Relaxed structures: In2GaAl3P6

One point defect at a time was put into In2GaAl3P6: P vacancy (next to 2 Al and 2 In); Al-on-In antisite (site 1 of 2). The perfect cell has 36 atoms. Its lattice was held, and the atoms relaxed.

In2GaAl3P6 (C2), relaxed in r2SCAN+D3(BJ)-ATM:
{"group": "C2", "cell": {"a": 5.587, "b": 16.825, "c": 5.587, "beta": 90.04}, "sites": [["Al", "2a", 0, 0.3292, 0], ["Al", "2b", 0, 0.1708, 0.5], ["Al", "2b", 0, 0.8292, 0.5], ["Ga", "2a", 0, 0.6709, 0], ["In", "2a", 0, 0.9999, 0], ["In", "2b", 0, 0.5001, 0.5], ["P", "4c", 0.2498, 0.407, 0.7497], ["P", "4c", 0.2499, 0.0928, 0.7501], ["P", "4c", 0.25, 0.7501, 0.7501]]}

A neutral P vacancy (next to 2 Al and 2 In) in In2GaAl3P6 (C2), 36-atom cell, spin-polarized, relaxed in r2SCAN:
35
Lattice="5.6071 0 5.6071 -2.799 8.4464 5.6025 -2.799 -8.4464 5.6025" pbc="T T T"
In 2.76 -0.066 2.83
P -1.393 -1.548 4.203
P 1.366 1.534 4.236
P -1.399 4.172 4.205
Ga -2.796 -2.849 5.615
Al -2.81 2.851 5.623
Ga 0.026 5.516 5.616
Al 0.129 -5.485 5.709
In -0.097 0.029 5.706
P 4.386 1.521 6.836
P -1.411 6.876 6.943
P -1.393 -4.218 7.004
P 1.405 -1.542 7.009
P 1.405 4.143 7.009
P -1.576 1.523 7.18
Al 2.679 -5.485 8.302
In 2.911 0.025 8.309
Al -2.789 -5.595 8.387
Al -0.016 -2.838 8.409
Al -0.018 2.839 8.421
Al 2.79 5.516 8.399
Al -2.8 5.588 8.391
In -3.147 0.115 8.748
P 1.387 -4.199 9.819
P -1.461 -1.547 9.799
P 1.447 1.533 9.773
P -1.378 4.244 9.799
P 1.474 6.907 9.807
In -5.248 0.116 10.861
Al 0.029 -5.608 11.197
In 0.047 -0.066 11.175
Ga 0.027 5.619 11.202
P -1.395 1.491 12.607
P 1.395 4.227 12.609
P 1.416 -1.567 12.668

A neutral P vacancy (next to 2 Al and 2 In) in In2GaAl3P6 (C2), 36-atom cell, spin-polarized, relaxed in PBEsol:
35
Lattice="5.5953 0 5.5949 -2.793 8.4118 5.5902 -2.793 -8.4118 5.5902" pbc="T T T"
In 2.755 -0.07 2.823
P -1.39 -1.54 4.196
P 1.363 1.522 4.228
P -1.394 4.162 4.198
Ga -2.79 -2.835 5.607
Al -2.802 2.84 5.609
Ga 0.026 5.503 5.602
Al 0.103 -5.497 5.665
In -0.096 0.028 5.695
P 4.375 1.513 6.823
P -1.413 6.862 6.915
P -1.39 -4.209 6.981
P 1.404 -1.534 6.994
P 1.4 4.135 6.991
P -1.572 1.515 7.164
Al 2.697 -5.497 8.313
In 2.907 0.022 8.292
Al -2.785 -5.571 8.371
Al -0.013 -2.834 8.386
Al -0.015 2.829 8.401
Al 2.784 5.502 8.384
Al -2.793 5.565 8.369
In -3.141 0.137 8.729
P 1.446 1.521 9.748
P 1.389 -4.184 9.802
P -1.465 -1.531 9.769
P -1.376 4.225 9.778
P 1.473 6.887 9.797
In -5.24 0.14 10.833
In 0.046 -0.068 11.149
Al 0.026 -5.584 11.174
Ga 0.025 5.589 11.184
P 1.419 -1.548 12.647
P -1.393 1.476 12.579
P 1.39 4.202 12.586

A neutral P vacancy (next to 2 Al and 2 In) in In2GaAl3P6 (C2), 36-atom cell, spin-polarized, relaxed in r2SCAN+D3(BJ)-ATM:
35
Lattice="5.5892 0 5.5893 -2.7913 8.4127 5.5861 -2.7913 -8.4127 5.5861" pbc="T T T"
In 2.75 -0.068 2.822
P -1.39 -1.543 4.191
P 1.361 1.528 4.224
P -1.395 4.156 4.193
Ga -2.789 -2.838 5.6
Ga 0.025 5.497 5.598
Al 0.119 -5.478 5.68
In -0.098 0.029 5.689
P 4.371 1.517 6.815
P -1.411 6.852 6.918
P -1.388 -4.206 6.979
P 1.4 -1.537 6.988
P 1.4 4.131 6.987
P -1.572 1.519 7.159
Al 2.678 -5.477 8.288
In 2.902 0.024 8.283
Al -2.782 -5.571 8.363
Al -0.017 -2.83 8.381
Al -0.017 2.83 8.395
Al 2.78 5.497 8.375
Al -2.793 5.565 8.365
In -3.14 0.129 8.725
P 1.442 1.527 9.742
P 1.383 -4.184 9.79
P -1.46 -1.539 9.765
P -1.377 4.226 9.77
P 1.469 6.88 9.783
In -5.233 0.131 10.827
In 0.046 -0.068 11.14
Al 0.026 -5.583 11.163
Al 2.787 2.841 11.195
Ga 0.025 5.593 11.171
P 1.413 -1.557 12.633
P -1.393 1.481 12.569
P 1.388 4.205 12.574

A neutral Al-on-In antisite (site 1 of 2) in In2GaAl3P6 (C2), 36-atom cell, relaxed in r2SCAN:
36
Lattice="5.6071 0 5.6071 -2.799 8.4464 5.6025 -2.799 -8.4464 5.6025" pbc="T T T"
In 2.779 -0.001 2.828
P -1.399 4.217 4.206
P -1.335 -1.483 4.275
P 1.326 1.486 4.284
Al 0.003 -5.565 5.604
Ga -2.783 -2.873 5.613
Al 0.003 -0.002 5.604
Al -2.784 2.872 5.612
Ga 0.003 5.559 5.604
P 1.341 -1.483 6.933
P -1.32 1.486 6.924
P -1.396 -4.239 7.02
P 4.21 1.572 6.999
P 1.405 4.217 7.003
P -1.398 6.88 7.003
Al -2.799 -5.59 8.428
Al 2.807 -5.554 8.408
Al 0.008 -2.858 8.383
In -2.773 -0.001 8.381
In 2.807 -0.003 8.408
Al 0.006 2.856 8.383
Al -2.801 5.589 8.428
Al 2.807 5.555 8.408
P 1.406 -4.206 9.798
P -1.395 -1.566 9.807
P -4.181 1.571 9.784
P 1.404 1.572 9.816
P -1.396 4.207 9.791
P 1.409 6.878 9.804
Al -0.008 -5.574 11.199
In -5.588 0.002 11.193
In -0.004 0.002 11.22
Ga -0.01 5.574 11.198
P 1.405 -1.568 12.614
P -1.411 1.571 12.63
P 1.408 4.24 12.62

A neutral Al-on-In antisite (site 1 of 2) in In2GaAl3P6 (C2), 36-atom cell, relaxed in PBEsol:
36
Lattice="5.5953 0 5.5949 -2.793 8.4118 5.5902 -2.793 -8.4118 5.5902" pbc="T T T"
In 2.771 -0.002 2.822
P -1.395 4.202 4.198
P -1.337 -1.477 4.266
P 1.324 1.478 4.273
Al 0.003 -5.543 5.592
Ga -2.778 -2.86 5.6
Al 0.003 -0.004 5.592
Al -2.779 2.86 5.601
Ga 0.003 5.539 5.592
P 1.343 -1.477 6.918
P -1.318 1.478 6.91
P -1.396 -4.22 7.003
P 4.2 1.561 6.984
P 1.401 4.202 6.985
P -1.395 6.855 6.987
Al -2.793 -5.568 8.41
Al 2.801 -5.533 8.389
Al 0.009 -2.846 8.364
In -2.765 -0.002 8.361
In 2.801 -0.004 8.389
Al 0.006 2.844 8.364
Al 2.801 5.534 8.389
Al -2.796 5.566 8.409
P 1.405 -4.188 9.779
P -1.392 -1.557 9.787
P -4.171 1.559 9.761
P 1.401 1.561 9.794
P -1.391 4.192 9.771
P 1.404 6.854 9.784
Al -0.008 -5.552 11.173
In -5.576 0.003 11.168
In -0.004 0.003 11.196
Ga -0.009 5.552 11.174
P 1.404 -1.558 12.584
P -1.409 1.559 12.603
P 1.403 4.224 12.59

A neutral Al-on-In antisite (site 1 of 2) in In2GaAl3P6 (C2), 36-atom cell, relaxed in r2SCAN+D3(BJ)-ATM:
36
Lattice="5.5892 0 5.5893 -2.7913 8.4127 5.5861 -2.7913 -8.4127 5.5861" pbc="T T T"
In 2.77 -0.001 2.819
P -1.395 4.2 4.193
P -1.332 -1.478 4.263
P 1.321 1.481 4.271
Al 0.002 -5.542 5.587
Ga -2.775 -2.862 5.596
Al 0.002 -0.002 5.587
Al -2.777 2.861 5.596
Ga 0.002 5.537 5.587
P 1.336 -1.478 6.911
P -1.316 1.481 6.903
P -1.394 -4.222 6.999
P 4.195 1.566 6.977
P 1.4 4.2 6.981
P -1.395 6.852 6.982
Al -2.792 -5.567 8.403
Al 2.797 -5.531 8.382
Al 0.007 -2.846 8.357
In -2.765 -0.001 8.355
In 2.797 -0.004 8.382
Al 0.005 2.845 8.357
Al 2.797 5.532 8.382
Al -2.794 5.566 8.403
P 1.401 -4.189 9.768
P -1.392 -1.561 9.778
P -4.17 1.565 9.754
P 1.398 1.566 9.786
P -1.393 4.19 9.762
P 1.403 6.85 9.774
Al -0.01 -5.551 11.164
In -5.573 0.003 11.16
In -0.005 0.003 11.187
Ga -0.012 5.551 11.164
P 1.399 -1.563 12.576
P -1.409 1.565 12.592
P 1.401 4.224 12.582
